Relaxed structures: Ba2Lu2O5

Biaxial strain was applied to Ba2Lu2O5 in the (100) plane. Positive strain is tensile. Indices refer to the conventional cell of the ordered crystal (Ima2). The atoms and the rest of the lattice relaxed, so that the only stress is the imposed one.

Ba2Lu2O5 (Ima2), relaxed in r2SCAN (VASP):
{"group": "Ima2", "cell": {"a": 16.57, "b": 6.325, "c": 6.143}, "sites": [["Ba", "8c", 0.107, 0.5225, 0.4994], ["Lu", "4a", 0, 0, 0.5064], ["Lu", "4b", 0.25, 0.0689, 0.4681], ["O", "4b", 0.25, 0.1393, 0.1329], ["O", "8c", 0.0117, 0.2454, 0.2535], ["O", "8c", 0.1371, 0.5653, 0.0289]]}

Ba2Lu2O5 (Ima2), relaxed in PBEsol (VASP):
{"group": "Ima2", "cell": {"a": 16.393, "b": 6.287, "c": 6.098}, "sites": [["Ba", "8c", 0.1069, 0.5233, 0.4985], ["Lu", "4a", 0, 0, 0.5061], ["Lu", "4b", 0.25, 0.0692, 0.4679], ["O", "4b", 0.25, 0.1378, 0.1314], ["O", "8c", 0.0122, 0.2447, 0.2526], ["O", "8c", 0.1373, 0.5677, 0.0316]]}

Ba2Lu2O5 (Ima2), -0.75% biaxial strain in the (100) plane, relaxed in r2SCAN (VASP):
{"group": "Ima2", "cell": {"a": 16.703, "b": 6.276, "c": 6.094}, "sites": [["Ba", "8c", 0.1069, 0.0207, 0.9996], ["Lu", "4a", 0, 0, 0.4929], ["Lu", "4b", 0.25, 0.5667, 0.0317], ["O", "4b", 0.25, 0.6377, 0.369], ["O", "8c", 0.0115, 0.7456, 0.2462], ["O", "8c", 0.1369, 0.0635, 0.472]]}

Ba2Lu2O5 (Ima2), -0.75% biaxial strain in the (100) plane, relaxed in PBEsol (VASP):
{"group": "Ima2", "cell": {"a": 16.516, "b": 6.24, "c": 6.052}, "sites": [["Ba", "8c", 0.1068, 0.5217, 0.4995], ["Lu", "4a", 0, 0, 0.5068], ["Lu", "4b", 0.25, 0.0676, 0.4681], ["O", "4b", 0.25, 0.1359, 0.1295], ["O", "8c", 0.012, 0.2449, 0.253], ["O", "8c", 0.137, 0.5659, 0.0308]]}

Ba2Lu2O5 (Ima2), +0.75% biaxial strain in the (100) plane, relaxed in r2SCAN (VASP):
{"group": "Ima2", "cell": {"a": 16.466, "b": 6.371, "c": 6.187}, "sites": [["Ba", "8c", 0.1071, 0.5238, 0.4986], ["Lu", "4a", 0, 0, 0.5057], ["Lu", "4b", 0.25, 0.07, 0.468], ["O", "4b", 0.25, 0.1415, 0.1349], ["O", "8c", 0.0119, 0.2453, 0.2532], ["O", "8c", 0.1373, 0.567, 0.0293]]}

Ba2Lu2O5 (Ima2), +0.75% biaxial strain in the (100) plane, relaxed in PBEsol (VASP):
{"group": "Ima2", "cell": {"a": 16.274, "b": 6.334, "c": 6.143}, "sites": [["Ba", "8c", 0.107, 0.5248, 0.4974], ["Lu", "4a", 0, 0, 0.5054], ["Lu", "4b", 0.25, 0.0708, 0.4676], ["O", "4b", 0.25, 0.1395, 0.1332], ["O", "8c", 0.0124, 0.2445, 0.2523], ["O", "8c", 0.1376, 0.5693, 0.0325]]}

Ba2Lu2O5 (Ima2), +1.5% biaxial strain in the (100) plane, relaxed in r2SCAN (VASP):
{"group": "Ima2", "cell": {"a": 16.354, "b": 6.418, "c": 6.233}, "sites": [["Ba", "8c", 0.1072, 0.0257, 0.0019], ["Lu", "4a", 0, 0, 0.4945], ["Lu", "4b", 0.25, 0.5719, 0.0329], ["O", "4b", 0.25, 0.6428, 0.3641], ["O", "8c", 0.012, 0.7451, 0.2466], ["O", "8c", 0.1376, 0.0682, 0.4703]]}

Ba2Lu2O5 (Ima2), +1.5% biaxial strain in the (100) plane, relaxed in PBEsol (VASP):
{"group": "Ima2", "cell": {"a": 16.163, "b": 6.381, "c": 6.189}, "sites": [["Ba", "8c", 0.1071, 0.5266, 0.4966], ["Lu", "4a", 0, 0, 0.5048], ["Lu", "4b", 0.25, 0.0725, 0.4673], ["O", "4b", 0.25, 0.1409, 0.1347], ["O", "8c", 0.0125, 0.2442, 0.2522], ["O", "8c", 0.1379, 0.5706, 0.0332]]}

Ba2Lu2O5 (Ima2), +1.5% biaxial strain in the (100) plane, other dimensions held, relaxed in r2SCAN (VASP):
{"group": "Ima2", "cell": {"a": 16.562, "b": 6.418, "c": 6.233}, "sites": [["Ba", "8c", 0.1068, 0.0256, 0.9997], ["Lu", "4a", 0, 0, 0.4935], ["Lu", "4b", 0.25, 0.5717, 0.0332], ["O", "4b", 0.25, 0.6423, 0.3651], ["O", "8c", 0.011, 0.7458, 0.2457], ["O", "8c", 0.1374, 0.0653, 0.4734]]}

Ba2Lu2O5 (Ima2), +1.5% biaxial strain in the (100) plane, other dimensions held, relaxed in PBEsol (VASP):
{"group": "Ima2", "cell": {"a": 16.391, "b": 6.381, "c": 6.189}, "sites": [["Ba", "8c", 0.1067, 0.5266, 0.4993], ["Lu", "4a", 0, 0, 0.5062], ["Lu", "4b", 0.25, 0.0722, 0.4668], ["O", "4b", 0.25, 0.1404, 0.1336], ["O", "8c", 0.0114, 0.2451, 0.2535], ["O", "8c", 0.1376, 0.5674, 0.0293]]}
